Crystal record: La8O4SeS7 (P1)

This crystal was built from La2OSe2 (P21/c) by replacing 87.5% of the Se by S in an ordered pattern.

We optimised the atoms and lattice with plane-wave PBEsol in VASP. We then ran the hybrid HSE06 (VASP) on the result.

Computing times, on virtual CPUs of a shared server
Method | k-points | One run
PBEsol (VASP) | 2×3×3 | 5.1 min on 8 CPUs
HSE06 (VASP) | 1×2×2 | 6.7 min on 8 CPUs
One run is the wall time to compute the 20-atom cell from scratch, at fixed geometry with those k-points, plus any analysis of its bands, orbitals and charges, which differs between methods.

The formation energy's elemental references include the S8 molecule.

Property | Method and value
Band gap (eV) | PBEsol gives 2.12, HSE06 gives 3.14
Formation energy (eV/atom) | PBEsol gives −2.724
Volume per atom (Å³) | PBEsol gives 22.15

In PBEsol the gap is indirect; the valence edge is mainly S p and Se p; the conduction edge is mainly La d.

At 0 K, the machine-learned potential MACE-MPA-0 finds no imaginary vibration at the zone centre. Its PBEsol energy of mixing from La2OSe2 and La2OS2 in the P21/c structure is +4 meV/atom.

The crystal is triclinic (P1). Its primitive cell in POSCAR format:
La8O4SeS7
1.0
8.6492 0.009 0.1564
0.0075 7.2636 -0.0127
-1.0658 -0.0137 7.0337
O S Se La
4 7 1 8
Direct
0.3828 0.4099 0.8487
0.3848 0.0894 0.3504
0.6174 0.9118 0.6492
0.615 0.5867 0.1518
0.0798 0.2288 0.5253
0.0784 0.2715 0.0255
0.3316 0.843 0.9518
0.3328 0.6582 0.452
0.667 0.3441 0.5484
0.6675 0.1566 0.0477
0.9228 0.7727 0.4745
0.9189 0.7283 0.9765
0.1433 0.5553 0.7487
0.1431 0.9458 0.2559
0.4162 0.1248 0.6927
0.4143 0.3733 0.1917
0.5817 0.6272 0.8071
0.5864 0.8724 0.3071
0.8589 0.0623 0.7438
0.8573 0.438 0.2511